Relaxed structures: RuCo2Si6

In RuCo2Si6, every Ru atom was replaced by Pd or Ir. Each began in the structure of RuCo2Si6, and the atoms and the lattice relaxed within its symmetry.

RuCo2Si6 (P-3m1), unstable to distortion according to a learned potential, relaxed in LDA (Quantum ESPRESSO):
{"group": "P-3m1", "cell": {"a": 3.747, "c": 9.584}, "sites": [["Co", "2d", "1/3", "2/3", 0.6581], ["Ru", "1a", 0, 0, 0], ["Si", "2c", 0, 0, 0.2611], ["Si", "2d", "1/3", "2/3", 0.4205], ["Si", "2d", "1/3", "2/3", 0.8898]]}

PdCo2Si6 (P-3m1), relaxed in LDA (Quantum ESPRESSO):
{"group": "P-3m1", "cell": {"a": 3.754, "c": 9.736}, "sites": [["Co", "2d", "1/3", "2/3", 0.6598], ["Pd", "1a", 0, 0, 0], ["Si", "2c", 0, 0, 0.2662], ["Si", "2d", "1/3", "2/3", 0.4248], ["Si", "2d", "1/3", "2/3", 0.8877]]}

IrCo2Si6 (P-3m1), relaxed in LDA (Quantum ESPRESSO):
{"group": "P-3m1", "cell": {"a": 3.79, "c": 9.471}, "sites": [["Co", "2d", "1/3", "2/3", 0.6592], ["Ir", "1a", 0, 0, 0], ["Si", "2c", 0, 0, 0.2643], ["Si", "2d", "1/3", "2/3", 0.4186], ["Si", "2d", "1/3", "2/3", 0.8944]]}
